Monoclinic HgBe3S2Te2 from first principles

This crystal was modelled from CdZn3S2Te2 (R3m; itself made from ZnTe by substitution) by replacing Cd by Hg, then replacing Zn by Mn, then replacing Mn by Be.

We optimised the atoms and lattice with plane-wave PBEsol in our DFT code, keeping the symmetry. For comparison we relaxed it with the hybrid HSE06 (our DFT code).

Computing times, on virtual CPUs of a shared AMD EPYC server
Method | k-points | One run
PBEsol (our DFT code) | 8×5×8 | 2 min on 2 CPUs
TASK (VASP) | 8×5×8 | not given
HSE06 (our DFT code) | 8×5×8 | 3.3 min on 16 CPUs
HISS (our DFT code) | 8×5×8 | 98 s on 16 CPUs
One run is the wall time to compute the 16-atom cell from scratch, at fixed geometry with those k-points, plus any analysis of its bands, orbitals and charges, which differs between methods.

An atom moved by 1.5 Å as the cell relaxed, so its bonds may not be those that it was built with. The cell's proportions changed by 47% as it relaxed. The formation energy's elemental references include the S8 molecule. HSE06 tends to make a metal's bands too wide and its moments too large, so a GGA is often nearer to measurement. The density of states is a broadened average over interpolated bands, and can be 20% or more from the value at the Fermi level itself.

data_HgBe3S2Te2
_symmetry_space_group_name_H-M 'Cm'
_symmetry_Int_Tables_number 8
_cell_length_a 31.916
_cell_length_b 3.518
_cell_length_c 5.913
_cell_angle_alpha 90
_cell_angle_beta 95.27
_cell_angle_gamma 90
loop_
_atom_site_label
_atom_site_fract_x
_atom_site_fract_y
_atom_site_fract_z
S1 0.2578 0 0.9397
S2 0.6692 0 0.7353
Be1 0.2769 0 0.608
Be2 0.1914 0 0.9084
Be3 0.6049 0 0.7044
Hg1 0.9578 0 0.8115
Te1 0.3543 0 0.6012
Te2 0.0643 0 0.5207
S3 0.7547 0 0.4386
S4 0.1685 0 0.2314
Be4 0.7779 0 0.1195
Be5 0.6894 0 0.4072
Be6 0.1042 0 0.1982
Hg2 0.4603 0 0.3055
Te3 0.8551 0 0.2011
Te4 0.5631 0 0.0194

Property | Method and value
Formation energy (eV/atom) | PBEsol gives −0.521, HSE06 gives −0.597
Volume per atom (Å³) | PBEsol gives 20.66, HSE06 gives 22.12
Density of states within 0.4 eV of E_F (states/eV per atom) | PBEsol gives 0.17, HSE06 gives 0.14

It has no band gap in PBEsol, and the states at the Fermi level are mainly Te p. It has none in HSE06 or HISS either.

At 0 K, PBEsol finds no imaginary vibration at the zone centre, though the machine-learned potential PET-OMat-S finds it unstable, with imaginary vibration in a supercell of 64 atoms (down to 35i cm⁻¹).